Relaxed structures: BaCo2N2

In BaCo2N2, one N atom in 12 was replaced by B, C or O. All runs used one cell of 30 atoms, in which the atoms and the lattice relaxed.

BaCo2N2 (I4/mcm), relaxed in r2SCAN (our DFT code):
{"group": "I4/mcm", "cell": {"a": 6.025, "c": 9.018}, "sites": [["Ba", "4a", 0, 0, 0.25], ["Co", "8h", 0.1322, 0.3678, 0], ["N", "8h", 0.1637, 0.3363, 0.5]]}

BaCo2N2 (I4/mcm), relaxed in PBEsol (our DFT code):
{"group": "I4/mcm", "cell": {"a": 6.005, "c": 8.885}, "sites": [["Ba", "4a", 0, 0, 0.25], ["Co", "8h", 0.1323, 0.3677, 0], ["N", "8h", 0.1635, 0.3365, 0.5]]}

BaCo2N2 (I4/mcm), relaxed in SOGGA11 (VASP):
{"group": "I4/mcm", "cell": {"a": 6.043, "c": 9.146}, "sites": [["Ba", "4a", 0, 0, 0.25], ["Co", "8h", 0.1334, 0.3666, 0], ["N", "8h", 0.1627, 0.3373, 0.5]]}

BaCo2N2 (I4/mcm), relaxed in HSE06 (our DFT code):
{"group": "I4/mcm", "cell": {"a": 5.986, "c": 9.014}, "sites": [["Ba", "4a", 0, 0, 0.25], ["Co", "8h", 0.1318, 0.3682, 0], ["N", "8h", 0.163, 0.337, 0.5]]}

BaCo2N2 (I4/mcm), relaxed in HSE12s (our DFT code):
{"group": "I4/mcm", "cell": {"a": 5.961, "c": 8.957}, "sites": [["Ba", "4a", 0, 0, 0.25], ["Co", "8h", 0.1325, 0.3675, 0], ["N", "8h", 0.1635, 0.3365, 0.5]]}

B substituting for N in BaCo2N2 (I4/mcm), 1 in 12, relaxed in r2SCAN (our DFT code):
{"group": "Fmm2", "cell": {"a": 8.546, "b": 27.171, "c": 8.578}, "sites": [["B", "4a", 0, 0, 0.6667], ["Ba", "8b", 0.25, 0.25, 0.085], ["Ba", "16e", 0.2494, 0.0832, 0.5857], ["Co", "4a", 0, 0, 0.1916], ["Co", "4a", 0, 0, 0.4505], ["Co", "8c", 0, 0.1674, 0.9672], ["Co", "8c", 0, 0.1675, 0.703], ["Co", "8d", 0.1362, 0, 0.841], ["Co", "16e", 0.1321, 0.1674, 0.3351], ["N", "4a", 0, 0, 0.9922], ["N", "8c", 0, 0.1674, 0.4988], ["N", "8c", 0, 0.1676, 0.1714], ["N", "8d", 0.1632, 0, 0.3213], ["N", "16e", 0.1636, 0.1675, 0.8351]]}

B substituting for N in BaCo2N2 (I4/mcm), 1 in 12, relaxed in PBEsol (our DFT code):
{"group": "Fmm2", "cell": {"a": 8.516, "b": 26.749, "c": 8.552}, "sites": [["B", "4a", 0, 0, 0.6664], ["Ba", "8b", 0.25, 0.25, 0.0851], ["Ba", "16e", 0.249, 0.0831, 0.5861], ["Co", "4a", 0, 0, 0.1905], ["Co", "4a", 0, 0, 0.4496], ["Co", "8c", 0, 0.1673, 0.9676], ["Co", "8c", 0, 0.1674, 0.7031], ["Co", "8d", 0.1367, 0, 0.8408], ["Co", "16e", 0.1323, 0.1674, 0.3353], ["N", "4a", 0, 0, 0.9914], ["N", "8c", 0, 0.1674, 0.4988], ["N", "8c", 0, 0.1675, 0.1719], ["N", "8d", 0.1629, 0, 0.3201], ["N", "16e", 0.1633, 0.1674, 0.8354]]}

B substituting for N in BaCo2N2 (I4/mcm), 1 in 12, relaxed in SOGGA11 (VASP):
{"group": "Fmm2", "cell": {"a": 8.569, "b": 27.637, "c": 8.619}, "sites": [["B", "4a", 0, 0, 0.664], ["Ba", "8b", 0.25, 0.25, 0.0866], ["Ba", "16e", 0.2494, 0.0836, 0.0874], ["Co", "4a", 0, 0, 0.1865], ["Co", "4a", 0, 0, 0.4468], ["Co", "8c", 0, 0.1676, 0.7029], ["Co", "8c", 0, 0.1677, 0.9696], ["Co", "8d", 0.1381, 0, 0.8396], ["Co", "16e", 0.1333, 0.1677, 0.3363], ["N", "4a", 0, 0, 0.9884], ["N", "8c", 0, 0.1677, 0.499], ["N", "8c", 0, 0.168, 0.1735], ["N", "8d", 0.1621, 0, 0.3161], ["N", "16e", 0.1625, 0.1678, 0.8362]]}

B substituting for N in BaCo2N2 (I4/mcm), 1 in 12, relaxed in HSE06 (our DFT code):
{"group": "Fmm2", "cell": {"a": 8.498, "b": 27.164, "c": 8.52}, "sites": [["B", "4a", 0, 0, 0.6671], ["Ba", "8b", 0.25, 0.25, 0.0849], ["Ba", "16e", 0.2493, 0.0827, 0.5856], ["Co", "4a", 0, 0, 0.1913], ["Co", "4a", 0, 0, 0.4503], ["Co", "8c", 0, 0.1675, 0.9668], ["Co", "8c", 0, 0.1676, 0.7035], ["Co", "8d", 0.1367, 0, 0.8415], ["Co", "16e", 0.1317, 0.1676, 0.335], ["N", "4a", 0, 0, 0.991], ["N", "8c", 0, 0.1678, 0.4979], ["N", "8c", 0, 0.1679, 0.1723], ["N", "8d", 0.1627, 0, 0.3218], ["N", "16e", 0.1627, 0.1678, 0.8352]]}

C substituting for N in BaCo2N2 (I4/mcm), 1 in 12, relaxed in r2SCAN (our DFT code):
{"group": "Fmm2", "cell": {"a": 8.533, "b": 27.127, "c": 8.528}, "sites": [["Ba", "8b", 0.25, 0.25, 0.4164], ["Ba", "16e", 0.2494, 0.0825, 0.9158], ["C", "4a", 0, 0, 0.8305], ["Co", "4a", 0, 0, 0.0379], ["Co", "4a", 0, 0, 0.3014], ["Co", "8c", 0, 0.1671, 0.5341], ["Co", "8c", 0, 0.1671, 0.7985], ["Co", "8d", 0.1328, 0, 0.6642], ["Co", "16e", 0.1322, 0.167, 0.1663], ["N", "4a", 0, 0, 0.5043], ["N", "8c", 0, 0.1671, 0.0026], ["N", "8c", 0, 0.1671, 0.3299], ["N", "8d", 0.1636, 0, 0.1705], ["N", "16e", 0.1636, 0.1671, 0.6663]]}

C substituting for N in BaCo2N2 (I4/mcm), 1 in 12, relaxed in PBEsol (our DFT code):
{"group": "Fmm2", "cell": {"a": 8.503, "b": 26.718, "c": 8.503}, "sites": [["Ba", "8b", 0.25, 0.25, 0.4163], ["Ba", "16e", 0.2491, 0.0825, 0.9156], ["C", "4a", 0, 0, 0.8306], ["Co", "4a", 0, 0, 0.0385], ["Co", "4a", 0, 0, 0.302], ["Co", "8c", 0, 0.167, 0.5338], ["Co", "8c", 0, 0.1671, 0.7985], ["Co", "8d", 0.1331, 0, 0.6642], ["Co", "16e", 0.1324, 0.167, 0.1662], ["N", "4a", 0, 0, 0.5048], ["N", "8c", 0, 0.1671, 0.0027], ["N", "8c", 0, 0.1671, 0.3296], ["N", "8d", 0.1633, 0, 0.1711], ["N", "16e", 0.1634, 0.1671, 0.6662]]}

C substituting for N in BaCo2N2 (I4/mcm), 1 in 12, relaxed in SOGGA11 (VASP):
{"group": "Fmm2", "cell": {"a": 8.556, "b": 27.528, "c": 8.565}, "sites": [["Ba", "8b", 0.25, 0.25, 0.0842], ["Ba", "16e", 0.2488, 0.0823, 0.5853], ["C", "4a", 0, 0, 0.6683], ["Co", "4a", 0, 0, 0.1952], ["Co", "4a", 0, 0, 0.4601], ["Co", "8c", 0, 0.1671, 0.9678], ["Co", "8c", 0, 0.1673, 0.7009], ["Co", "8d", 0.1343, 0, 0.8352], ["Co", "16e", 0.1335, 0.1672, 0.3343], ["N", "4a", 0, 0, 0.9933], ["N", "8c", 0, 0.1672, 0.497], ["N", "8c", 0, 0.1673, 0.1717], ["N", "8d", 0.1626, 0, 0.3268], ["N", "16e", 0.1626, 0.1673, 0.8344]]}

C substituting for N in BaCo2N2 (I4/mcm), 1 in 12, relaxed in HSE06 (our DFT code):
{"group": "Fmm2", "cell": {"a": 8.483, "b": 27.108, "c": 8.472}, "sites": [["Ba", "8b", 0.25, 0.25, 0.4163], ["Ba", "16e", 0.2489, 0.0821, 0.9156], ["C", "4a", 0, 0, 0.8306], ["Co", "4a", 0, 0, 0.0387], ["Co", "4a", 0, 0, 0.3022], ["Co", "8c", 0, 0.167, 0.5342], ["Co", "8c", 0, 0.1672, 0.7978], ["Co", "8d", 0.133, 0, 0.664], ["Co", "16e", 0.1318, 0.1671, 0.1661], ["N", "4a", 0, 0, 0.5051], ["N", "8c", 0, 0.1673, 0.3288], ["N", "8c", 0, 0.1674, 0.0033], ["N", "8d", 0.1633, 0, 0.1717], ["N", "16e", 0.1628, 0.1673, 0.666]]}

O substituting for N in BaCo2N2 (I4/mcm), 1 in 12, relaxed in r2SCAN (our DFT code):
{"group": "Fmm2", "cell": {"a": 8.517, "b": 26.947, "c": 8.561}, "sites": [["Ba", "8b", 0.25, 0.25, 0.0844], ["Ba", "16e", 0.2492, 0.0841, 0.5844], ["Co", "4a", 0, 0, 0.1957], ["Co", "4a", 0, 0, 0.4563], ["Co", "8c", 0, 0.1661, 0.9668], ["Co", "8c", 0, 0.1664, 0.7026], ["Co", "8d", 0.135, 0, 0.8359], ["Co", "16e", 0.1321, 0.1664, 0.3346], ["N", "4a", 0, 0, 0.9948], ["N", "8c", 0, 0.1662, 0.1708], ["N", "8c", 0, 0.1666, 0.4985], ["N", "8d", 0.163, 0, 0.3279], ["N", "16e", 0.1637, 0.1663, 0.8347], ["O", "4a", 0, 0, 0.6646]]}

O substituting for N in BaCo2N2 (I4/mcm), 1 in 12, relaxed in PBEsol (our DFT code):
{"group": "Fmm2", "cell": {"a": 8.49, "b": 26.547, "c": 8.526}, "sites": [["Ba", "8b", 0.25, 0.25, 0.0844], ["Ba", "16e", 0.2498, 0.0842, 0.5839], ["Co", "4a", 0, 0, 0.1966], ["Co", "4a", 0, 0, 0.458], ["Co", "8c", 0, 0.1662, 0.9668], ["Co", "8c", 0, 0.1663, 0.7023], ["Co", "8d", 0.1347, 0, 0.8353], ["Co", "16e", 0.1323, 0.1665, 0.3345], ["N", "4a", 0, 0, 0.9951], ["N", "8c", 0, 0.1663, 0.1708], ["N", "8c", 0, 0.1666, 0.4982], ["N", "8d", 0.163, 0, 0.3288], ["N", "16e", 0.1635, 0.1663, 0.8346], ["O", "4a", 0, 0, 0.6653]]}

O substituting for N in BaCo2N2 (I4/mcm), 1 in 12, relaxed in SOGGA11 (VASP):
{"group": "Fmm2", "cell": {"a": 8.549, "b": 27.383, "c": 8.579}, "sites": [["Ba", "8b", 0.25, 0.25, 0.0848], ["Ba", "16e", 0.2477, 0.0851, 0.0832], ["Co", "4a", 0, 0, 0.1965], ["Co", "4a", 0, 0, 0.4602], ["Co", "8c", 0, 0.1663, 0.7008], ["Co", "8c", 0, 0.1665, 0.9675], ["Co", "8d", 0.1358, 0, 0.8364], ["Co", "16e", 0.1333, 0.1666, 0.3342], ["N", "4a", 0, 0, 0.995], ["N", "8c", 0, 0.1664, 0.4971], ["N", "8c", 0, 0.1665, 0.1712], ["N", "8d", 0.1622, 0, 0.3295], ["N", "16e", 0.1628, 0.1664, 0.8342], ["O", "4a", 0, 0, 0.6672]]}

O substituting for N in BaCo2N2 (I4/mcm), 1 in 12, relaxed in HSE06 (our DFT code):
{"group": "Fmm2", "cell": {"a": 8.462, "b": 26.907, "c": 8.527}, "sites": [["Ba", "8b", 0.25, 0.25, 0.0848], ["Ba", "16e", 0.2469, 0.0837, 0.5859], ["Co", "4a", 0, 0, 0.1912], ["Co", "4a", 0, 0, 0.4507], ["Co", "8c", 0, 0.1658, 0.9674], ["Co", "8c", 0, 0.1666, 0.7042], ["Co", "8d", 0.1354, 0, 0.8359], ["Co", "16e", 0.1318, 0.1664, 0.3354], ["N", "4a", 0, 0, 0.9915], ["N", "8c", 0, 0.1657, 0.1725], ["N", "8c", 0, 0.1667, 0.4987], ["N", "8d", 0.1619, 0, 0.3237], ["N", "16e", 0.1628, 0.1661, 0.8359], ["O", "4a", 0, 0, 0.6631]]}

O substituting for N in BaCo2N2 (I4/mcm), 1 in 12, relaxed in HSE12s (our DFT code) (doubtful: the cells may be in different spin or electronic states, so their differences needn't come from the stated change):
{"group": "Fmm2", "cell": {"a": 8.584, "b": 26.641, "c": 8.56}, "sites": [["Ba", "8b", 0.25, 0.25, 0.421], ["Ba", "16e", 0.2397, 0.0822, 0.9159], ["Co", "4a", 0, 0, 0.0581], ["Co", "4a", 0, 0, 0.3204], ["Co", "8c", 0, 0.1651, 0.5229], ["Co", "8c", 0, 0.1675, 0.7902], ["Co", "8d", 0.1397, 0, 0.6714], ["Co", "16e", 0.1348, 0.1668, 0.1638], ["N", "4a", 0, 0, 0.5159], ["N", "8c", 0, 0.1648, 0.3242], ["N", "8c", 0, 0.1677, 0.9999], ["N", "8d", 0.161, 0, 0.1913], ["N", "16e", 0.164, 0.1666, 0.652], ["O", "4a", 0, 0, 0.8371]]}
